Crystal record: K3CuAg2C6 (C2/m)

This crystal was built from NaCuC2 (P4/mmm) by replacing Na by K, then replacing 66.7% of the Cu by Ag in an ordered pattern.

Method
The geometry is from r2SCAN (our DFT code, 500 eV cutoff) under symmetry constraints. Single-point runs followed with the hybrid HSE06 (our DFT code). Values from PBEsol (our DFT code) follow a separate relaxation.

Computing times, on virtual CPUs of a shared AMD EPYC server
Method | k-points | One run
r2SCAN (our DFT code) | 4×4×3 | 54 s on 1 CPU
PBEsol (our DFT code) | 4×4×3 | 36 s on 1 CPU
HSE06 (our DFT code) | 3×3×2 | 68 s on 1 CPU
One run is the wall time to compute the 12-atom cell from scratch, at fixed geometry with those k-points, plus any analysis of its bands, orbitals and charges, which differs between methods.

The formation energy's elemental references include diamond-cubic C.

Structure
data_K3CuAg2C6
_symmetry_space_group_name_H-M 'C2/m'
_symmetry_Int_Tables_number 12
_cell_length_a 11.96
_cell_length_b 6.016
_cell_length_c 7.929
_cell_angle_alpha 90
_cell_angle_beta 100.42
_cell_angle_gamma 90
loop_
_atom_site_label
_atom_site_fract_x
_atom_site_fract_y
_atom_site_fract_z
C1 0.4595 0 0.5391
C2 0.198 0 0.8006
C3 0.1183 0 0.8817
K1 0.3362 0 0.1634
K2 0 0 0.5
Ag1 0.3283 0 0.6689
Cu1 0 0 0

K has 8 C at 3.04 to 3.11 Å.

Properties
Property | r2SCAN | HSE06 | PBEsol
Band gap (eV) | 2.24 | 3.16 | 1.99
Formation energy (eV/atom) | 0.232 | n/a | 0.404
Volume per atom (Å³) | 23.38 | n/a | 22.96
Mean static permittivity | 5.6 | n/a | 6.1
Bulk modulus (GPa) | n/a | n/a | 34
Harmonic-mean electron mass (m_e) | 0.543 | n/a | 0.538

In r2SCAN the gap is indirect; the valence edge is mainly C p and Cu d; the conduction edge is mainly C p and Ag p. OFR2 in the program VASP has no result, as it failed a test of convergence.

Stability
At 0 K, r2SCAN finds no imaginary vibration at the zone centre. In r2SCAN it is unstable against its elements.